Crystal record: InGaBi2 (P4/mmm)

This crystal was modelled from InGaSb2 (P4/mmm; itself made from InSb by substitution) by replacing Sb by Bi.

The geometry is from r2SCAN (VASP, 450 eV cutoff) under symmetry constraints. Values from PBE (Quantum ESPRESSO), the machine-learned potential SevenNet-0 and PW91 (VASP) follow a separate relaxation.

Computing times, on virtual CPUs of a shared server
Method | k-points | One run
r2SCAN (VASP) | 11×11×6 | not given
r2SCAN (GPAW) | 11×11×6 | 2.4 min on 8 CPUs
PBE (Quantum ESPRESSO) | 11×11×6 | not given
PW91 (VASP) | 11×11×6 | not given
LAK (VASP) | 11×11×6 | not given
SevenNet-0 | n/a | under 1 s on 1 CPU
One run is the wall time to compute the 4-atom cell from scratch, at fixed geometry with those k-points, plus any analysis of its bands, orbitals and charges, which differs between methods.

A machine-learned potential finds that this structure, once disturbed, distorts and gains at least 5 meV per atom. The density of states is a broadened average over interpolated bands, and can be 20% or more from the value at the Fermi level itself. The Fermi velocity is from interpolated bands, which at times puts it 10 to 20% too low.

Property | Method and value
Formation energy (eV/atom) | r2SCAN gives 0.167, PBE gives 0.075, SevenNet-0 gives 0.051, PW91 gives 0.083
Volume per atom (Å³) | r2SCAN gives 27.47, PBE gives 28.10, SevenNet-0 gives 28.42, PW91 gives 28.14
Density of states at E_F (states/eV per atom) | r2SCAN gives 0.49, PBE gives 0.54, PW91 gives 0.54
Mean Fermi velocity (10⁵ m/s) | r2SCAN gives 10.2, PBE gives 9.6, PW91 gives 9.6

It has no band gap in r2SCAN.

At 0 K, SevenNet-0 finds almost no stiffness against one strain. In r2SCAN it is unstable against its elements.

data_InGaBi2
_symmetry_space_group_name_H-M 'P4/mmm'
_symmetry_Int_Tables_number 123
_cell_length_a 3.937
_cell_length_b 3.937
_cell_length_c 7.089
_cell_angle_alpha 90
_cell_angle_beta 90
_cell_angle_gamma 90
loop_
_atom_site_label
_atom_site_fract_x
_atom_site_fract_y
_atom_site_fract_z
Ga1 0 0 0
In1 0 0 0.5
Bi1 0.5 0.5 0.2291